Relaxed structures: NbS2

In NbS2, one Nb atom in 8 was replaced by V, In or Sb. All runs used one cell of 24 atoms, in which the atoms and the lattice relaxed.

NbS2 (P63/mmc), relaxed in rVV10:
{"group": "P6_3/mmc", "cell": {"a": 3.376, "c": 11.992}, "sites": [["Nb", "2b", 0, 0, 0.25], ["S", "4f", "1/3", "2/3", 0.6189]]}

V substituting for Nb in NbS2 (P63/mmc), 1 in 8, spin-polarized, relaxed in rVV10:
{"group": "P-6m2", "cell": {"a": 6.726, "c": 11.995}, "sites": [["Nb", "1b", 0, 0, 0.5], ["Nb", "3j", 0.0017, 0.5008, 0], ["Nb", "3k", 0.002, 0.501, 0.5], ["S", "2h", "1/3", "2/3", 0.3676], ["S", "2i", "2/3", "1/3", 0.1309], ["S", "6n", 0.1625, 0.325, 0.1285], ["S", "6n", 0.3337, 0.1668, 0.3688], ["V", "1a", 0, 0, 0]]}

V substituting for Nb in NbS2 (P63/mmc), 1 in 8, spin-polarized, relaxed in r2SCAN+D3(BJ) (doubtful):
{"group": "P-6m2", "cell": {"a": 6.647, "c": 12.011}, "sites": [["Nb", "1b", 0, 0, 0.5], ["Nb", "3j", 0.0011, 0.5006, 0], ["Nb", "3k", 0.0001, 0.5, 0.5], ["S", "2h", "1/3", "2/3", 0.37], ["S", "2i", "2/3", "1/3", 0.1298], ["S", "6n", 0.1632, 0.3264, 0.127], ["S", "6n", 0.3333, 0.1666, 0.3703], ["V", "1a", 0, 0, 0]]}

In substituting for Nb in NbS2 (P63/mmc), 1 in 8, relaxed in rVV10:
{"group": "P-6m2", "cell": {"a": 6.822, "c": 12.031}, "sites": [["In", "1a", 0, 0, 0], ["Nb", "1b", 0, 0, 0.5], ["Nb", "3j", 0.0142, 0.5071, 0], ["Nb", "3k", 0.5042, 0.0084, 0.5], ["S", "2h", "1/3", "2/3", 0.3731], ["S", "2i", "2/3", "1/3", 0.1272], ["S", "6n", 0.1753, 0.3506, 0.1362], ["S", "6n", 0.3314, 0.1657, 0.3692]]}

In substituting for Nb in NbS2 (P63/mmc), 1 in 8, relaxed in r2SCAN+D3(BJ):
{"group": "P-6m2", "cell": {"a": 6.732, "c": 12.038}, "sites": [["In", "1a", 0, 0, 0], ["Nb", "1b", 0, 0, 0.5], ["Nb", "3j", 0.0155, 0.5078, 0], ["Nb", "3k", 0.5056, 0.0113, 0.5], ["S", "2h", "1/3", "2/3", 0.3755], ["S", "2i", "2/3", "1/3", 0.1255], ["S", "6n", 0.1745, 0.3491, 0.1342], ["S", "6n", 0.3306, 0.1653, 0.3708]]}

Sb substituting for Nb in NbS2 (P63/mmc), 1 in 8, relaxed in rVV10:
{"group": "P-6m2", "cell": {"a": 6.869, "c": 12.004}, "sites": [["Nb", "1b", 0, 0, 0.5], ["Nb", "3j", 0.0116, 0.5058, 0], ["Nb", "3k", 0.5047, 0.0094, 0.5], ["S", "2h", "1/3", "2/3", 0.3738], ["S", "2i", "2/3", "1/3", 0.1269], ["S", "6n", 0.1784, 0.3568, 0.1352], ["S", "6n", 0.3313, 0.1656, 0.3695], ["Sb", "1a", 0, 0, 0]]}

Sb substituting for Nb in NbS2 (P63/mmc), 1 in 8, relaxed in r2SCAN+D3(BJ):
{"group": "P-6m2", "cell": {"a": 6.765, "c": 12.016}, "sites": [["Nb", "1b", 0, 0, 0.5], ["Nb", "3j", 0.0117, 0.5059, 0], ["Nb", "3k", 0.5057, 0.0114, 0.5], ["S", "2h", "1/3", "2/3", 0.3757], ["S", "2i", "2/3", "1/3", 0.1254], ["S", "6n", 0.1768, 0.3536, 0.133], ["S", "6n", 0.3307, 0.1653, 0.371], ["Sb", "1a", 0, 0, 0]]}
